Relaxed structures: CrPd12Sn3

One point defect at a time was put into CrPd12Sn3: Sn-on-Pd antisite (site 3 of 5); Sn vacancy (site 2 of 2). The perfect cell has 32 atoms. Its lattice was held, and the atoms relaxed.

CrPd12Sn3 (P4/mmm), spin-polarized, relaxed in r2SCAN:
{"group": "P4/mmm", "cell": {"a": 3.991, "c": 15.781}, "sites": [["Cr", "1a", 0, 0, 0], ["Pd", "1c", 0.5, 0.5, 0], ["Pd", "1d", 0.5, 0.5, 0.5], ["Pd", "2h", 0.5, 0.5, 0.2468], ["Pd", "4i", 0, 0.5, 0.1209], ["Pd", "4i", 0, 0.5, 0.373], ["Sn", "1b", 0, 0, 0.5], ["Sn", "2g", 0, 0, 0.2458]]}

A neutral Sn-on-Pd antisite (site 3 of 5) in CrPd12Sn3 (P4/mmm), 32-atom cell, spin-polarized, relaxed in r2SCAN:
{"group": "I4mm", "cell": {"a": 5.644, "c": 31.561}, "sites": [["Cr", "4b", 0, 0.5, 0.499], ["Pd", "2a", 0, 0, 0.2497], ["Pd", "2a", 0, 0, 0.3761], ["Pd", "2a", 0, 0, 0.5003], ["Pd", "2a", 0, 0, 0.6239], ["Pd", "2a", 0, 0, 0.7495], ["Pd", "2a", 0, 0, 0.8759], ["Pd", "2a", 0, 0, 0], ["Pd", "8c", 0.2488, 0.2488, 0.0612], ["Pd", "8c", 0.2499, 0.2499, 0.4394], ["Pd", "8c", 0.2499, 0.2499, 0.6859], ["Pd", "8c", 0.25, 0.25, 0.8134], ["Sn", "2a", 0, 0, 0.1248], ["Sn", "4b", 0, 0.5, 0.1215], ["Sn", "4b", 0, 0.5, 0.2515], ["Sn", "4b", 0, 0.5, 0.3781]]}

A neutral Sn-on-Pd antisite (site 3 of 5) in CrPd12Sn3 (P4/mmm), 32-atom cell, spin-polarized, relaxed in PBEsol:
{"group": "I4mm", "cell": {"a": 5.592, "c": 31.343}, "sites": [["Cr", "4b", 0, 0.5, 0.4987], ["Pd", "2a", 0, 0, 0.2498], ["Pd", "2a", 0, 0, 0.3767], ["Pd", "2a", 0, 0, 0.5001], ["Pd", "2a", 0, 0, 0.6233], ["Pd", "2a", 0, 0, 0.7499], ["Pd", "2a", 0, 0, 0.8767], ["Pd", "2a", 0, 0, 0], ["Pd", "8c", 0.2492, 0.2492, 0.0601], ["Pd", "8c", 0.2495, 0.2495, 0.6859], ["Pd", "8c", 0.2499, 0.2499, 0.3137], ["Pd", "8c", 0.25, 0.25, 0.4405], ["Sn", "2a", 0, 0, 0.1241], ["Sn", "4b", 0, 0.5, 0.1215], ["Sn", "4b", 0, 0.5, 0.2514], ["Sn", "4b", 0, 0.5, 0.3779]]}

A neutral Sn vacancy (site 2 of 2) in CrPd12Sn3 (P4/mmm), 32-atom cell, spin-polarized, relaxed in r2SCAN:
{"group": "I4mm", "cell": {"a": 5.644, "c": 31.561}, "sites": [["Cr", "2a", 0, 0, 0.0013], ["Cr", "2a", 0, 0, 0.503], ["Pd", "4b", 0, 0.5, 0.0014], ["Pd", "4b", 0, 0.5, 0.1231], ["Pd", "4b", 0, 0.5, 0.2491], ["Pd", "4b", 0, 0.5, 0.377], ["Pd", "8c", 0.2473, 0.2473, 0.0617], ["Pd", "8c", 0.249, 0.249, 0.185], ["Pd", "8c", 0.2497, 0.2497, 0.4407], ["Pd", "8c", 0.2498, 0.2498, 0.8128], ["Sn", "2a", 0, 0, 0.2474], ["Sn", "2a", 0, 0, 0.3765], ["Sn", "2a", 0, 0, 0.6232], ["Sn", "2a", 0, 0, 0.7472], ["Sn", "2a", 0, 0, 0.8768]]}

A neutral Sn vacancy (site 2 of 2) in CrPd12Sn3 (P4/mmm), 32-atom cell, spin-polarized, relaxed in PBEsol:
{"group": "I4mm", "cell": {"a": 5.592, "c": 31.343}, "sites": [["Cr", "2a", 0, 0, 0.0017], ["Cr", "2a", 0, 0, 0.5032], ["Pd", "4b", 0, 0.5, 0.0015], ["Pd", "4b", 0, 0.5, 0.1225], ["Pd", "4b", 0, 0.5, 0.2491], ["Pd", "4b", 0, 0.5, 0.3778], ["Pd", "8c", 0.2469, 0.2469, 0.0606], ["Pd", "8c", 0.2481, 0.2481, 0.1844], ["Pd", "8c", 0.2496, 0.2496, 0.8131], ["Pd", "8c", 0.25, 0.25, 0.442], ["Sn", "2a", 0, 0, 0.2474], ["Sn", "2a", 0, 0, 0.3766], ["Sn", "2a", 0, 0, 0.6229], ["Sn", "2a", 0, 0, 0.7468], ["Sn", "2a", 0, 0, 0.877]]}
